Relaxed structures: TiTaW4

In TiTaW4, every Ti atom was replaced by Al or Mo. Each began in the structure of TiTaW4, and the atoms and the lattice relaxed within its symmetry.

TiTaW4 (Cmmm), relaxed in MS-B86bl (VASP):
{"group": "Cmmm", "cell": {"a": 4.474, "b": 9.621, "c": 4.481}, "sites": [["Ta", "2c", 0, 0.5, 0.5], ["Ti", "2a", 0, 0, 0], ["W", "4i", 0, 0.3274, 0], ["W", "4j", 0, 0.1708, 0.5]]}

AlTaW4 (Cmmm), relaxed in PBEsol (our DFT code):
{"group": "Cmmm", "cell": {"a": 4.507, "b": 9.392, "c": 4.503}, "sites": [["Al", "2a", 0, 0, 0], ["Ta", "2c", 0, 0.5, 0.5], ["W", "4i", 0, 0.324, 0], ["W", "4j", 0, 0.1707, 0.5]]}

AlTaW4 (Cmmm), relaxed in MS-B86bl (VASP):
{"group": "Cmmm", "cell": {"a": 4.518, "b": 9.411, "c": 4.516}, "sites": [["Al", "2a", 0, 0, 0], ["Ta", "2c", 0, 0.5, 0.5], ["W", "4i", 0, 0.3237, 0], ["W", "4j", 0, 0.1708, 0.5]]}

AlTaW4 (Cmmm), relaxed in HSE06 (our DFT code):
{"group": "Cmmm", "cell": {"a": 4.546, "b": 9.329, "c": 4.553}, "sites": [["Al", "2a", 0, 0, 0], ["Ta", "2c", 0, 0.5, 0.5], ["W", "4i", 0, 0.3221, 0], ["W", "4j", 0, 0.1702, 0.5]]}

MoTaW4 (Cmmm), relaxed in MS-B86bl (VASP):
{"group": "Cmmm", "cell": {"a": 4.493, "b": 9.536, "c": 4.485}, "sites": [["Mo", "2a", 0, 0, 0], ["Ta", "2c", 0, 0.5, 0.5], ["W", "4i", 0, 0.3323, 0], ["W", "4j", 0, 0.1685, 0.5]]}
